Relaxed structures: WC

In WC, one W atom in 18 was replaced by Ti, V or Cr. All runs used one cell of 36 atoms, in which the atoms and the lattice relaxed.

Ti substituting for W in WC (P-6m2), 1 in 18, relaxed in r2SCAN:
{"group": "R3m", "cell": {"a": 8.746, "c": 16.986}, "sites": [["C", "9b", 0.2214, 0.4428, 0.5846], ["C", "9b", 0.2214, 0.4429, 0.4153], ["C", "9b", 0.2221, 0.111, 0.2498], ["C", "9b", 0.2221, 0.4441, 0.75], ["C", "9b", 0.2221, 0.1111, 0.4169], ["C", "9b", 0.2221, 0.4443, 0.25], ["Ti", "3a", 0, 0, 0.8333], ["W", "3a", 0, 0, 0.1665], ["W", "3a", 0, 0, 0.3335], ["W", "3a", 0, 0, 0.5002], ["W", "3a", 0, 0, 0.6677], ["W", "3a", 0, 0, 0.9987], ["W", "18c", 0.0004, 0.3335, 0.5], ["W", "18c", 0.0007, 0.3337, 0.3333]]}

Ti substituting for W in WC (P-6m2), 1 in 18, relaxed in PBEsol:
{"group": "R3m", "cell": {"a": 8.702, "c": 16.936}, "sites": [["C", "9b", 0.2215, 0.443, 0.5845], ["C", "9b", 0.2215, 0.443, 0.4155], ["C", "9b", 0.2221, 0.111, 0.2498], ["C", "9b", 0.2221, 0.4442, 0.75], ["C", "9b", 0.2221, 0.1111, 0.4168], ["C", "9b", 0.2222, 0.4443, 0.25], ["Ti", "3a", 0, 0, 0.8333], ["W", "3a", 0, 0, 0.1665], ["W", "3a", 0, 0, 0.3335], ["W", "3a", 0, 0, 0.5002], ["W", "3a", 0, 0, 0.6677], ["W", "3a", 0, 0, 0.9987], ["W", "18c", 0.0006, 0.3336, 0.5], ["W", "18c", 0.0006, 0.3336, 0.3333]]}

Ti substituting for W in WC (P-6m2), 1 in 18, relaxed in HSE06:
{"group": "R3m", "cell": {"a": 8.705, "c": 16.931}, "sites": [["C", "9b", 0.2215, 0.4429, 0.2513], ["C", "9b", 0.2215, 0.4431, 0.0819], ["C", "9b", 0.2221, 0.111, 0.9165], ["C", "9b", 0.2221, 0.4441, 0.4167], ["C", "9b", 0.2221, 0.4443, 0.9166], ["C", "9b", 0.2222, 0.1111, 0.0835], ["Ti", "3a", 0, 0, 0.5], ["W", "3a", 0, 0, 0.0001], ["W", "3a", 0, 0, 0.1668], ["W", "3a", 0, 0, 0.3344], ["W", "3a", 0, 0, 0.6654], ["W", "3a", 0, 0, 0.8332], ["W", "18c", 0.0005, 0.3336, 0.1667], ["W", "18c", 0.0007, 0.3337, 0]]}

V substituting for W in WC (P-6m2), 1 in 18, relaxed in r2SCAN:
{"group": "R3m", "cell": {"a": 8.722, "c": 16.972}, "sites": [["C", "9b", 0.2209, 0.1105, 0.4169], ["C", "9b", 0.221, 0.1105, 0.5831], ["C", "9b", 0.222, 0.111, 0.2501], ["C", "9b", 0.2221, 0.4442, 0.5832], ["C", "9b", 0.2221, 0.4443, 0.4166], ["C", "9b", 0.2222, 0.1111, 0.0835], ["V", "3a", 0, 0, 0.5], ["W", "3a", 0, 0, 0], ["W", "3a", 0, 0, 0.1669], ["W", "3a", 0, 0, 0.3348], ["W", "3a", 0, 0, 0.6652], ["W", "3a", 0, 0, 0.8331], ["W", "18c", 0.0001, 0.3331, 0.3333], ["W", "18c", 0.0014, 0.3345, 0.1667]]}

V substituting for W in WC (P-6m2), 1 in 18, relaxed in PBEsol:
{"group": "R3m", "cell": {"a": 8.68, "c": 16.921}, "sites": [["C", "9b", 0.2206, 0.1103, 0.7504], ["C", "9b", 0.2206, 0.1103, 0.9163], ["C", "9b", 0.222, 0.111, 0.5834], ["C", "9b", 0.2221, 0.4442, 0.9166], ["C", "9b", 0.2222, 0.4443, 0.7499], ["C", "9b", 0.2222, 0.4444, 0.0835], ["V", "3a", 0, 0, 0.8333], ["W", "3a", 0, 0, 0.1665], ["W", "3a", 0, 0, 0.3334], ["W", "3a", 0, 0, 0.5002], ["W", "3a", 0, 0, 0.668], ["W", "3a", 0, 0, 0.9986], ["W", "18c", 0.0001, 0.3331, 0.6667], ["W", "18c", 0.0014, 0.3345, 0.5]]}

V substituting for W in WC (P-6m2), 1 in 18, relaxed in HSE06:
{"group": "R3m", "cell": {"a": 8.681, "c": 16.912}, "sites": [["C", "9b", 0.2206, 0.1103, 0.417], ["C", "9b", 0.2207, 0.1104, 0.583], ["C", "9b", 0.2219, 0.111, 0.2501], ["C", "9b", 0.2221, 0.4442, 0.5832], ["C", "9b", 0.2222, 0.4443, 0.4166], ["C", "9b", 0.2222, 0.1111, 0.0835], ["V", "3a", 0, 0, 0.5], ["W", "3a", 0, 0, 0], ["W", "3a", 0, 0, 0.1669], ["W", "3a", 0, 0, 0.3348], ["W", "3a", 0, 0, 0.6652], ["W", "3a", 0, 0, 0.8331], ["W", "18c", 0.0001, 0.3331, 0.3333], ["W", "18c", 0.0015, 0.3346, "1/6"]]}

Cr substituting for W in WC (P-6m2), 1 in 18, relaxed in r2SCAN:
{"group": "R3m", "cell": {"a": 8.711, "c": 16.951}, "sites": [["C", "9b", 0.2196, 0.1098, 0.7513], ["C", "9b", 0.2196, 0.1098, 0.9154], ["C", "9b", 0.222, 0.111, 0.5835], ["C", "9b", 0.222, 0.4441, 0.9165], ["C", "9b", 0.222, 0.4441, 0.0835], ["C", "9b", 0.2221, 0.111, 0.0832], ["Cr", "3a", 0, 0, 0.8333], ["W", "3a", 0, 0, 0.1664], ["W", "3a", 0, 0, 0.3334], ["W", "3a", 0, 0, 0.5003], ["W", "3a", 0, 0, 0.6682], ["W", "3a", 0, 0, 0.9984], ["W", "18c", 0.0004, 0.3335, 0.6667], ["W", "18c", 0.0019, 0.3348, 0.5]]}

Cr substituting for W in WC (P-6m2), 1 in 18, relaxed in PBEsol:
{"group": "R3m", "cell": {"a": 8.669, "c": 16.9}, "sites": [["C", "9b", 0.2191, 0.1095, 0.7514], ["C", "9b", 0.2191, 0.1096, 0.9153], ["C", "9b", 0.222, 0.111, 0.0832], ["C", "9b", 0.222, 0.4441, 0.0835], ["C", "9b", 0.222, 0.111, 0.5834], ["C", "9b", 0.222, 0.4441, 0.9166], ["Cr", "3a", 0, 0, 0.8333], ["W", "3a", 0, 0, 0.1664], ["W", "3a", 0, 0, 0.3334], ["W", "3a", 0, 0, 0.5002], ["W", "3a", 0, 0, 0.6681], ["W", "3a", 0, 0, 0.9985], ["W", "18c", 0.0005, 0.3335, 0.6667], ["W", "18c", 0.0019, 0.3349, 0.5]]}

Cr substituting for W in WC (P-6m2), 1 in 18, relaxed in HSE06:
{"group": "R3m", "cell": {"a": 8.669, "c": 16.892}, "sites": [["C", "9b", 0.2192, 0.1096, 0.7515], ["C", "9b", 0.2193, 0.1096, 0.9152], ["C", "9b", 0.222, 0.111, 0.5835], ["C", "9b", 0.222, 0.444, 0.9165], ["C", "9b", 0.222, 0.4441, 0.0835], ["C", "9b", 0.222, 0.111, 0.0832], ["Cr", "3a", 0, 0, 0.8333], ["W", "3a", 0, 0, 0.1664], ["W", "3a", 0, 0, 0.3334], ["W", "3a", 0, 0, 0.5003], ["W", "3a", 0, 0, 0.6682], ["W", "3a", 0, 0, 0.9984], ["W", "18c", 0.0004, 0.3335, 0.6667], ["W", "18c", 0.0021, 0.3349, 0.5]]}
